Relaxed structures: YMnGe

The outermost plane of Y on both faces of a (001) film of YMnGe was replaced by Mg, Ga or La. The film has 12 atoms in its cell. They relaxed, at the in-plane lattice that an earlier step gave it.

A (001) film of YMnGe, about 14 Å thick (on the ordered crystal's own axes), spin-polarized, relaxed in PBEsol:
12
Lattice="3.9236 0 0 0 3.9236 0 0 0 24.8419" pbc="T T F"
Y 0 1.962 6.575
Ge 1.962 0 7.348
Mn 0 0 8.851
Mn 1.962 1.962 8.851
Ge 0 1.962 10.383
Y 1.962 0 11.21
Y 0 1.962 13.632
Ge 1.962 0 14.458
Mn 0 0 15.991
Mn 1.962 1.962 15.991
Ge 0 1.962 17.494
Y 1.962 0 18.267

A (001) film of YMnGe, about 14 Å thick (on the ordered crystal's own axes), with Mg for the outermost Y, spin-polarized, relaxed in PBEsol:
12
Lattice="3.9236 0 0 0 3.9236 0 0 0 24.6931" pbc="T T F"
Mg 0 1.962 6.819
Ge 1.962 0 7.278
Mn 0 0 8.787
Mn 1.962 1.962 8.787
Ge 0 1.962 10.295
Y 1.962 0 11.168
Y 0 1.962 13.525
Ge 1.962 0 14.398
Mn 0 0 15.906
Mn 1.962 1.962 15.906
Ge 0 1.962 17.415
Mg 1.962 0 17.874

A (001) film of YMnGe, about 14 Å thick (on the ordered crystal's own axes), with Ga for the outermost Y, spin-polarized, relaxed in PBEsol:
12
Lattice="3.9236 0 0 0 3.9236 0 0 0 24.6931" pbc="T T F"
Ge 1.962 0 7.03
Ga 0 1.962 7.152
Mn 0 0 8.783
Mn 1.962 1.962 8.783
Ge 0 1.962 10.354
Y 1.962 0 11.146
Y 0 1.962 13.548
Ge 1.962 0 14.339
Mn 0 0 15.91
Mn 1.962 1.962 15.91
Ga 1.962 0 17.541
Ge 0 1.962 17.663

A (001) film of YMnGe, about 14 Å thick (on the ordered crystal's own axes), with La for the outermost Y, spin-polarized, relaxed in PBEsol:
12
Lattice="3.9236 0 0 0 3.9236 0 0 0 24.6931" pbc="T T F"
La 0 1.962 6.209
Ge 1.962 0 7.316
Mn 0 0 8.781
Mn 1.962 1.962 8.781
Ge 0 1.962 10.304
Y 1.962 0 11.137
Y 0 1.962 13.556
Ge 1.962 0 14.389
Mn 0 0 15.913
Mn 1.962 1.962 15.913
Ge 0 1.962 17.377
La 1.962 0 18.484
